Monoclinic Cd5STeSe3 from first principles

This crystal was derived from Cd5STe4 (R3m) by replacing 75% of the Te by Se in an ordered pattern.

How was it computed?
We optimised the atoms and lattice with plane-wave r2SCAN in VASP, keeping the symmetry. We then ran the hybrid HSE06 (VASP) on the result.

Computing times, on virtual CPUs of a shared Intel Xeon server
Method | k-points | One run
r2SCAN (VASP) | 5×3×1 | not given
r2SCAN (GPAW) | 5×3×1 | 24 min on 8 CPUs
r2SCAN+SOC (VASP) | 5×3×1 | not given
HSE06 (VASP) | 3×2×1 | not given
One run is the wall time to compute the 20-atom cell from scratch, at fixed geometry with those k-points, plus any analysis of its bands, orbitals and charges, which differs between methods.

Spin-orbit coupling is left out of the properties listed below, though the crystal holds Te. The formation energy's elemental references include the S8 molecule.

Where are the atoms?
The crystal is monoclinic (Pm). Its primitive cell in POSCAR format:
Cd5STeSe3
1.0
-2.185 3.7846 0
6.5333 3.772 -0.0088
-2.1597 -1.2469 -17.8135
S Cd Se Te
2 10 6 2
Direct
0 0.0507 0.1515
0.5 0.5506 0.152
0 0.0021 0.0079
0.5 0.5044 0.0091
0 0.398 0.1916
0.5 0.8968 0.191
0 0.8004 0.3928
0.5 0.2932 0.3864
0 0.1905 0.6079
0.5 0.7094 0.5928
0 0.5924 0.8098
0.5 0.1139 0.8117
0 0.45 0.3409
0.5 0.9435 0.3404
0 0.852 0.5426
0 0.2482 0.7571
0 0.6518 0.959
0.5 0.155 0.9602
0.5 0.3432 0.5444
0.5 0.7537 0.7509

What does the calculation predict?
Band gap (eV): r2SCAN gives 0.69, HSE06 gives 1.15
Formation energy (eV/atom): r2SCAN gives −0.704
Volume per atom (Å³): r2SCAN gives 29.37
Harmonic-mean electron mass (m_e): r2SCAN gives 0.097

In r2SCAN the gap is direct in this ordered cell; the valence edge is mainly Te p and Se p; the conduction edge is mainly Cd s and Se s. LDA in the program Quantum ESPRESSO disagrees on the band gap, giving 0.02 eV. Local-orbital PBEsol in the program PySCF disagrees on the band gap, giving 0.10 eV.

What is known of its stability?
At 0 K, the machine-learned potential PET-OMat-S finds no imaginary vibration in a supercell of 40 atoms. Its r2SCAN energy of mixing from Cd5STe4 and Cd5SSe4 in the Cm structure is +7 meV/atom.